Relaxed structures: PdAgB2F8

In PdAgB2F8, every Pd atom was replaced by Ni or Pt. Each began in the structure of PdAgB2F8, and the atoms and the lattice relaxed within its symmetry.

PdAgB2F8 (P-3m1), unstable to distortion according to a learned potential, relaxed in PBEsol (GPAW):
{"group": "P-3m1", "cell": {"a": 5.162, "c": 7.387}, "sites": [["Ag", "1a", 0, 0, 0], ["B", "2d", "1/3", "2/3", 0.1972], ["F", "2d", "1/3", "2/3", 0.0093], ["F", "6i", 0.1841, 0.3683, 0.2619], ["Pd", "1b", 0, 0, 0.5]]}

PdAgB2F8 (P-3m1), unstable to distortion according to a learned potential, relaxed in mBEEF (VASP):
{"group": "P-3m1", "cell": {"a": 5.216, "c": 7.675}, "sites": [["Ag", "1a", 0, 0, 0], ["B", "2d", "1/3", "2/3", 0.2032], ["F", "2d", "1/3", "2/3", 0.0225], ["F", "6i", 0.1866, 0.3732, 0.2646], ["Pd", "1b", 0, 0, 0.5]]}

NiAgB2F8 (P-3m1), spin-polarized, unstable to distortion according to a learned potential, relaxed in PBEsol (GPAW):
{"group": "P-3m1", "cell": {"a": 5.093, "c": 7.068}, "sites": [["Ag", "1a", 0, 0, 0], ["B", "2d", "1/3", "2/3", 0.2255], ["F", "2d", "1/3", "2/3", 0.0291], ["F", "6i", 0.1821, 0.3641, 0.293], ["Ni", "1b", 0, 0, 0.5]]}

PtAgB2F8 (P-3m1), unstable to distortion according to a learned potential, relaxed in PBEsol (GPAW):
{"group": "P-3m1", "cell": {"a": 5.075, "c": 7.665}, "sites": [["Ag", "1a", 0, 0, 0], ["B", "2d", "1/3", "2/3", 0.1987], ["F", "2d", "1/3", "2/3", 0.0172], ["F", "6i", 0.1813, 0.3626, 0.2597], ["Pt", "1b", 0, 0, 0.5]]}

PtAgB2F8 (P-3m1), unstable to distortion according to a learned potential, relaxed in mBEEF (VASP):
{"group": "P-3m1", "cell": {"a": 5.137, "c": 7.941}, "sites": [["Ag", "1a", 0, 0, 0], ["B", "2d", "1/3", "2/3", 0.2035], ["F", "2d", "1/3", "2/3", 0.0286], ["F", "6i", 0.1841, 0.3682, 0.2618], ["Pt", "1b", 0, 0, 0.5]]}

NiAgB2F8 (P-3m1), held on the lattice of PdAgB2F8, spin-polarized, relaxed in r2SCAN (VASP):
{"group": "P-3m1", "cell": {"a": 5.144, "c": 7.407}, "sites": [["Ag", "1a", 0, 0, 0], ["B", "2d", "1/3", "2/3", 0.2518], ["F", "2d", "1/3", "2/3", 0.0652], ["F", "6i", 0.1839, 0.3677, 0.3177], ["Ni", "1b", 0, 0, 0.5]]}

NiAgB2F8 (P-3m1), held on the lattice of PdAgB2F8, spin-polarized, relaxed in PBEsol (GPAW):
{"group": "P-3m1", "cell": {"a": 5.162, "c": 7.388}, "sites": [["Ag", "1a", 0, 0, 0], ["B", "2d", "1/3", "2/3", 0.2428], ["F", "2d", "1/3", "2/3", 0.0547], ["F", "6i", 0.1836, 0.3671, 0.307], ["Ni", "1b", 0, 0, 0.5]]}
